Relaxed structures: CaIrSn

One point defect at a time was put into CaIrSn: Sn vacancy; Ir vacancy (next to 3 Ca and 6 Sn); Ir vacancy (next to 6 Ca and 3 Sn). The perfect cell has 27 atoms. Its lattice was held, and the atoms relaxed.

CaIrSn (P31m), relaxed in r2SCAN:
{"group": "P31m", "cell": {"a": 7.181, "c": 4.311}, "sites": [["Ca", "3c", 0, 0.5877, 0], ["Ir", "1a", 0, 0, 0.0003], ["Ir", "2b", "1/3", "2/3", 0.4997], ["Sn", "3c", 0, 0.2526, 0.5001]]}

CaIrSn (P31m), relaxed in PBEsol:
{"group": "P31m", "cell": {"a": 7.147, "c": 4.264}, "sites": [["Ca", "3c", 0, 0.5876, 0], ["Ir", "1a", 0, 0, 0.0002], ["Ir", "2b", "1/3", "2/3", 0.4998], ["Sn", "3c", 0, 0.2536, 0.5]]}

A neutral Sn vacancy in CaIrSn (P31m), 27-atom cell, relaxed in r2SCAN:
26
Lattice="7.1805 0 4.3107 -3.5903 6.2185 4.3107 -3.5903 -6.2185 4.3107" pbc="T T T"
Ir 0.142 0 0.088
Ca 3.07 0 4.123
Ca -1.53 -2.585 4.323
Ir 0.005 0 4.297
Ca -1.53 2.585 4.323
Ir 3.615 -2.106 6.412
Sn 0.978 -1.542 6.391
Sn 5.368 0 6.418
Sn 0.978 1.542 6.391
Ir 3.615 2.106 6.412
Sn -2.746 -4.571 6.519
Ir -0.158 -3.943 6.494
Ir -3.637 -1.986 6.502
Sn -1.788 0 6.483
Ir -3.637 1.986 6.502
Ir -0.158 3.943 6.494
Sn -2.746 4.571 6.519
Ir 0.179 0 8.55
Ca 2.096 -3.666 8.582
Ca 3.032 0 8.579
Ca 2.096 3.666 8.582
Ca -1.489 -2.453 8.659
Ca -1.489 2.453 8.659
Ca -4.134 0 8.852
Sn 0.843 -1.505 10.79
Sn 0.843 1.505 10.79

A neutral Sn vacancy in CaIrSn (P31m), 27-atom cell, relaxed in PBEsol:
26
Lattice="7.1469 0 4.2642 -3.5735 6.1894 4.2642 -3.5735 -6.1894 4.2642" pbc="T T T"
Ir 0.137 0 0.086
Ca 3.063 0 4.082
Ca -1.524 -2.575 4.279
Ir -0.001 0 4.252
Ca -1.524 2.575 4.279
Ir 3.602 -2.095 6.339
Sn 0.976 -1.539 6.321
Sn 0.976 1.539 6.321
Ir 3.602 2.095 6.339
Ir -0.149 -3.931 6.429
Ir -3.625 -1.985 6.432
Sn -1.789 0 6.41
Sn 5.339 0 6.352
Ir -3.625 1.985 6.432
Ir -0.149 3.931 6.429
Sn -2.727 -4.551 6.451
Sn -2.727 4.551 6.451
Ca 2.089 -3.648 8.487
Ir 0.166 0 8.457
Ca 3.013 0 8.488
Ca 2.089 3.648 8.487
Ca -1.485 -2.442 8.565
Ca -1.485 2.442 8.565
Ca -4.109 0 8.754
Sn 0.838 -1.504 10.672
Sn 0.838 1.504 10.672

A neutral Ir vacancy (next to 3 Ca and 6 Sn) in CaIrSn (P31m), 27-atom cell, relaxed in r2SCAN:
{"group": "R3m", "cell": {"a": 12.437, "c": 12.932}, "sites": [["Ca", "9b", 0.1948, 0.3895, 0.0026], ["Ca", "9b", 0.1959, 0.3919, 0.3357], ["Ca", "9b", 0.2035, 0.4069, 0.6612], ["Ir", "3a", 0, 0, 0.3392], ["Ir", "3a", 0, 0, 0.6652], ["Ir", "18c", 0.0045, 0.3372, 0.8325], ["Sn", "9b", 0.0846, 0.1692, 0.1749], ["Sn", "9b", 0.086, 0.172, 0.5027], ["Sn", "9b", 0.088, 0.1761, 0.8232]]}

A neutral Ir vacancy (next to 3 Ca and 6 Sn) in CaIrSn (P31m), 27-atom cell, relaxed in PBEsol:
{"group": "R3m", "cell": {"a": 12.379, "c": 12.792}, "sites": [["Ca", "9b", 0.1949, 0.3899, 0.0019], ["Ca", "9b", 0.1958, 0.3917, 0.3356], ["Ca", "9b", 0.2024, 0.4048, 0.6621], ["Ir", "3a", 0, 0, 0.3376], ["Ir", "3a", 0, 0, 0.6659], ["Ir", "18c", 0.0031, 0.3363, 0.8328], ["Sn", "9b", 0.085, 0.17, 0.1735], ["Sn", "9b", 0.0858, 0.1715, 0.5025], ["Sn", "9b", 0.0878, 0.1756, 0.8242]]}

A neutral Ir vacancy (next to 6 Ca and 3 Sn) in CaIrSn (P31m), 27-atom cell, relaxed in r2SCAN:
{"group": "R3", "cell": {"a": 12.437, "c": 12.932}, "sites": [["Ca", "9b", 0.1918, 0.4693, 0.3325], ["Ca", "9b", 0.1933, 0.4671, 0.9989], ["Ca", "9b", 0.1952, 0.0592, 0.0019], ["Ir", "3a", 0, 0, 0.169], ["Ir", "3a", 0, 0, 0.8312], ["Ir", "9b", 0.0015, 0.3369, 0.5], ["Ir", "9b", 0.0022, 0.6679, 0.3333], ["Sn", "9b", 0.0764, 0.5776, 0.1665], ["Sn", "9b", 0.0821, 0.5803, 0.8335], ["Sn", "9b", 0.0826, 0.8345, 0.8334]]}

A neutral Ir vacancy (next to 6 Ca and 3 Sn) in CaIrSn (P31m), 27-atom cell, relaxed in PBEsol:
{"group": "R3", "cell": {"a": 12.379, "c": 12.792}, "sites": [["Ca", "9b", 0.1918, 0.4692, 0.3331], ["Ca", "9b", 0.1932, 0.4673, 0.9986], ["Ca", "9b", 0.1954, 0.0592, 0.0016], ["Ir", "3a", 0, 0, 0.1686], ["Ir", "3a", 0, 0, 0.8315], ["Ir", "9b", 0.0014, 0.3363, 0.5], ["Ir", "9b", 0.0022, 0.668, 0.3333], ["Sn", "9b", 0.0781, 0.5783, 0.1666], ["Sn", "9b", 0.0824, 0.5803, 0.8332], ["Sn", "9b", 0.083, 0.8348, 0.8335]]}
